Relaxed structures: Li8TeSe3O16

One point defect at a time was put into Li8TeSe3O16: Li vacancy (site 2 of 5); Li vacancy (site 3 of 5); Li vacancy (site 5 of 5). The perfect cell has 28 atoms. Its lattice was held, and the atoms relaxed.

Li8TeSe3O16 (P2), relaxed in HSE06 (VASP):
{"group": "P2", "cell": {"a": 5.89, "b": 5.907, "c": 7.974, "beta": 90.63}, "sites": [["Li", "1c", 0.5, 0.2671, 0], ["Li", "1d", 0.5, 0.7374, 0.5], ["Li", "2e", 0.2565, 0.257, 0.3809], ["Li", "2e", 0.2627, 0.7445, 0.126], ["Li", "2e", 0.2769, 0.502, 0.7475], ["O", "2e", 0.0172, 0.2132, 0.7595], ["O", "2e", 0.0174, 0.7814, 0.7258], ["O", "2e", 0.2179, 0.983, 0.5192], ["O", "2e", 0.2182, 0.5543, 0.4885], ["O", "2e", 0.2261, 0.0069, 0.9718], ["O", "2e", 0.2364, 0.4599, 0.0115], ["O", "2e", 0.447, 0.2163, 0.7354], ["O", "2e", 0.4502, 0.7829, 0.7535], ["Se", "1b", 0, 0.7385, 0.5], ["Se", "2e", 0.2622, 0.9978, 0.7435], ["Te", "1a", 0, 0.2582, 0]]}

Li8TeSe3O16 (P2), relaxed in r2SCAN (VASP):
{"group": "P2", "cell": {"a": 5.896, "b": 5.909, "c": 7.973, "beta": 90.61}, "sites": [["Li", "1c", 0.5, 0.2666, 0], ["Li", "1d", 0.5, 0.7359, 0.5], ["Li", "2e", 0.2588, 0.2556, 0.3808], ["Li", "2e", 0.2617, 0.7456, 0.1263], ["Li", "2e", 0.2747, 0.5032, 0.7496], ["O", "2e", 0.0167, 0.2166, 0.7585], ["O", "2e", 0.0176, 0.7775, 0.7276], ["O", "2e", 0.2202, 0.5495, 0.489], ["O", "2e", 0.2216, 0.9825, 0.518], ["O", "2e", 0.2285, 0.0085, 0.974], ["O", "2e", 0.2376, 0.4634, 0.0106], ["O", "2e", 0.4506, 0.2189, 0.7362], ["O", "2e", 0.454, 0.7817, 0.7537], ["Se", "1b", 0, 0.7333, 0.5], ["Se", "2e", 0.2662, 0.9983, 0.7436], ["Te", "1a", 0, 0.2612, 0]]}

A neutral Li vacancy (site 2 of 5) in Li8TeSe3O16 (P2), 28-atom cell, spin-polarized, relaxed in HSE06 (VASP):
27
Lattice="5.8902 0 -0.0318 0 5.9066 0 -0.044 0 7.9743" pbc="T T T"
O 1.386 2.693 0.123
O 4.537 0.029 0.196
Li 1.553 4.374 0.986
O 5.741 1.254 1.9
Li 4.239 2.926 1.937
O 3.239 4.585 1.954
Se 4.33 5.876 1.997
O 3.232 1.24 2.101
O 5.818 4.638 2.136
Li 1.51 1.531 3.018
O 4.567 5.691 3.829
O 1.235 3.277 3.878
O 4.593 3.365 4.015
Li 2.847 4.449 3.99
Se 0.076 4.492 3.965
O 1.292 5.829 4.115
O 0.087 4.623 5.76
O 2.598 1.269 5.917
Li 1.604 2.939 5.941
Se 1.52 0.013 5.993
O 2.595 4.614 6.002
O 0.084 1.238 6.07
Li 4.307 4.39 6.903
O 1.263 0.007 7.795
Te 5.832 1.519 7.935
Li 2.907 1.589 7.909
O 4.457 2.729 7.893

A neutral Li vacancy (site 2 of 5) in Li8TeSe3O16 (P2), 28-atom cell, spin-polarized, relaxed in PBEsol (VASP):
27
Lattice="5.9159 0 -0.0303 0 5.9298 0 -0.0418 0 8.0237" pbc="T T T"
O 1.414 2.741 0.065
O 4.538 0.049 0.175
Li 1.556 4.403 1.007
O 5.789 1.302 1.914
Li 4.297 2.948 2.034
O 3.233 4.614 1.971
Se 4.331 5.922 2.024
O 3.218 1.282 2.084
O 5.838 4.638 2.12
Li 1.51 1.517 3.066
O 1.284 3.276 3.909
O 4.594 5.81 3.85
Se 0.006 4.423 3.971
Li 2.947 4.414 4.022
O 4.633 3.31 4.054
O 1.294 5.818 4.143
O 0.088 4.612 5.844
O 2.598 1.26 5.936
Li 1.565 2.97 5.963
O 2.645 4.638 6.039
Se 1.482 5.899 6.002
O 0.098 1.277 6.066
Li 4.342 4.409 6.968
O 1.278 0.012 7.844
O 4.46 2.763 7.936
Te 5.86 1.548 7.988
Li 2.922 1.572 7.994

A neutral Li vacancy (site 2 of 5) in Li8TeSe3O16 (P2), 28-atom cell, spin-polarized, relaxed in r2SCAN (VASP):
27
Lattice="5.8955 0 -0.0309 0 5.9088 0 -0.0428 0 7.973" pbc="T T T"
O 1.393 2.716 0.109
O 4.525 0.032 0.175
Li 1.546 4.376 0.988
O 5.747 1.27 1.906
Li 4.264 2.938 1.963
O 3.215 4.581 1.952
Se 4.309 5.878 1.987
O 3.215 1.256 2.092
O 5.817 4.615 2.126
Li 1.509 1.531 3.028
O 4.547 5.697 3.847
O 1.25 3.25 3.882
O 4.59 3.358 4.027
Li 2.863 4.431 3.994
Se 0.071 4.461 3.971
O 1.305 5.817 4.099
O 0.095 4.602 5.779
O 2.629 1.282 5.905
Li 1.591 2.948 5.945
Se 1.55 0.014 5.989
O 2.623 4.606 6.001
O 0.085 1.256 6.052
Li 4.319 4.388 6.884
O 1.285 0.019 7.808
Te 5.836 1.534 7.928
Li 2.907 1.604 7.919
O 4.453 2.749 7.894

A neutral Li vacancy (site 3 of 5) in Li8TeSe3O16 (P2), 28-atom cell, spin-polarized, relaxed in HSE06 (VASP) (doubtful: the cell, or its vacuum, may be too small for this result):
27
Lattice="5.8902 0 -0.0318 0 5.9066 0 -0.044 0 7.9743" pbc="T T T"
Li 2.926 1.598 0.006
O 1.369 2.739 0.088
O 4.611 0.007 0.21
Li 1.504 4.41 0.951
O 5.77 1.261 1.884
O 3.157 4.782 1.969
Se 4.488 5.876 2.018
O 3.17 1.087 2.054
O 5.775 4.601 2.156
Li 1.45 1.521 3.087
O 4.62 5.822 3.801
O 1.252 3.256 3.902
Li 2.923 4.339 3.97
Se 5.857 4.336 3.998
O 1.267 5.778 4.134
O 4.559 3.305 4.152
Li 4.354 1.537 4.93
O 2.606 1.285 5.826
O 0.093 4.622 5.817
Se 1.52 5.904 5.923
O 0.088 1.255 6.034
Li 1.633 2.974 5.964
O 2.628 4.637 6.008
Li 4.314 4.388 6.922
O 1.302 0.084 7.746
O 4.41 2.673 7.711
Te 5.824 1.555 7.914

A neutral Li vacancy (site 3 of 5) in Li8TeSe3O16 (P2), 28-atom cell, spin-polarized, relaxed in PBEsol (VASP) (doubtful: the cell, or its vacuum, may be too small for this result):
27
Lattice="5.9159 0 -0.0303 0 5.9298 0 -0.0418 0 8.0237" pbc="T T T"
Li 2.935 1.595 0.028
O 1.388 2.773 0.084
O 4.607 0.012 0.192
Li 1.512 4.436 0.957
O 5.793 1.283 1.914
O 3.159 4.767 1.984
Se 4.482 5.897 2.031
O 3.174 1.124 2.069
O 5.797 4.597 2.15
Li 1.465 1.523 3.102
O 4.619 5.841 3.841
O 1.272 3.247 3.924
Se 5.883 4.333 4.022
Li 2.938 4.356 3.99
O 1.298 5.802 4.143
O 4.567 3.294 4.186
Li 4.378 1.531 4.958
O 2.644 1.306 5.863
O 0.095 4.618 5.868
Se 1.551 0 5.959
Li 1.623 2.988 6.009
O 2.664 4.642 6.046
O 0.09 1.284 6.059
Li 4.345 4.417 6.959
O 1.33 0.091 7.814
O 4.411 2.707 7.759
Te 5.847 1.577 7.967

A neutral Li vacancy (site 3 of 5) in Li8TeSe3O16 (P2), 28-atom cell, spin-polarized, relaxed in r2SCAN (VASP) (doubtful: the cell, or its vacuum, may be too small for this result):
27
Lattice="5.8955 0 -0.0309 0 5.9088 0 -0.0428 0 7.973" pbc="T T T"
Li 2.919 1.6 0.016
O 1.375 2.759 0.08
O 4.595 0.017 0.193
Li 1.519 4.413 0.949
O 5.776 1.274 1.895
O 3.153 4.755 1.967
Se 4.474 5.877 2.016
O 3.161 1.11 2.056
O 5.782 4.587 2.137
Li 1.458 1.511 3.085
O 4.606 5.818 3.812
O 1.267 3.234 3.901
Li 2.927 4.343 3.971
Se 5.863 4.311 3.995
O 4.554 3.279 4.142
O 1.292 5.779 4.122
Li 4.359 1.533 4.913
O 2.631 1.301 5.832
O 0.092 4.6 5.827
Se 1.544 0.001 5.923
O 0.084 1.276 6.025
Li 1.618 2.985 5.975
O 2.652 4.631 6.01
Li 4.321 4.402 6.93
O 4.401 2.698 7.723
O 1.316 0.091 7.762
Te 5.824 1.573 7.915

A neutral Li vacancy (site 5 of 5) in Li8TeSe3O16 (P2), 28-atom cell, spin-polarized, relaxed in HSE06 (VASP) (doubtful: the cell, or its vacuum, may be too small for this result):
27
Lattice="5.8902 0 -0.0318 0 5.9066 0 -0.044 0 7.9743" pbc="T T T"
Te 0 1.541 0
Li 2.945 1.605 -0.016
O 1.392 2.727 0.1
O 4.558 0.061 0.178
Li 1.562 4.408 0.99
O 5.75 1.274 1.884
O 3.26 4.596 1.869
Li 4.236 2.959 2.005
Se 4.308 5.878 1.99
O 3.228 1.263 2.091
O 5.802 4.658 2.161
Li 1.501 1.47 2.982
O 4.581 5.8 3.81
O 1.086 3.198 3.924
O 4.76 3.198 4.019
Se -0.022 4.518 3.987
O 1.265 5.8 4.132
Li 4.345 1.47 4.961
O 0.045 4.658 5.782
O 2.619 1.263 5.851
Li 1.61 2.959 5.937
Se 1.539 5.878 5.952
O 0.096 1.274 6.058
O 2.586 4.596 6.073
Li 4.284 4.408 6.953
O 1.288 0.061 7.764
O 4.454 2.727 7.843

A neutral Li vacancy (site 5 of 5) in Li8TeSe3O16 (P2), 28-atom cell, spin-polarized, relaxed in PBEsol (VASP) (doubtful: the cell, or its vacuum, may be too small for this result):
27
Lattice="5.9159 0 -0.0303 0 5.9298 0 -0.0418 0 8.0237" pbc="T T T"
Te 0 1.562 0
Li 2.958 1.601 -0.015
O 1.414 2.761 0.095
O 4.556 0.064 0.162
Li 1.551 4.432 1.001
O 5.775 1.303 1.914
O 3.25 4.597 1.879
Li 4.275 2.968 2.028
Se 4.304 5.898 2.005
O 3.219 1.281 2.105
O 5.825 4.652 2.158
Li 1.505 1.479 3.002
O 1.124 3.198 3.947
O 4.581 5.818 3.855
O 4.75 3.198 4.046
Se -0.021 4.511 4.012
O 1.294 5.818 4.139
Li 4.369 1.479 4.991
O 0.049 4.652 5.835
O 2.655 1.281 5.888
Li 1.599 2.968 5.966
Se 1.57 5.898 5.988
O 0.1 1.303 6.08
O 2.624 4.597 6.114
Li 4.323 4.432 6.993
O 1.318 0.064 7.832
O 4.46 2.761 7.899

A neutral Li vacancy (site 5 of 5) in Li8TeSe3O16 (P2), 28-atom cell, spin-polarized, relaxed in r2SCAN (VASP) (doubtful: the cell, or its vacuum, may be too small for this result):
27
Lattice="5.8955 0 -0.0309 0 5.9088 0 -0.0428 0 7.973" pbc="T T T"
Te 0 1.554 0
Li 2.948 1.614 -0.015
O 1.4 2.748 0.092
O 4.544 0.065 0.162
Li 1.545 4.411 0.999
O 5.756 1.294 1.894
O 3.236 4.584 1.874
Li 4.26 2.957 2.012
Se 4.284 5.877 1.991
O 3.208 1.275 2.088
O 5.801 4.635 2.147
Li 1.499 1.475 2.978
O 4.569 5.799 3.826
O 1.113 3.186 3.919
O 4.74 3.186 4.023
Se -0.021 4.499 3.986
O 1.283 5.799 4.116
Li 4.354 1.475 4.964
O 0.052 4.635 5.795
O 2.645 1.275 5.854
Li 1.593 2.957 5.93
O 0.097 1.294 6.048
Se 1.569 5.877 5.952
O 2.617 4.584 6.068
Li 4.308 4.411 6.943
O 1.308 0.065 7.78
O 4.453 2.748 7.85
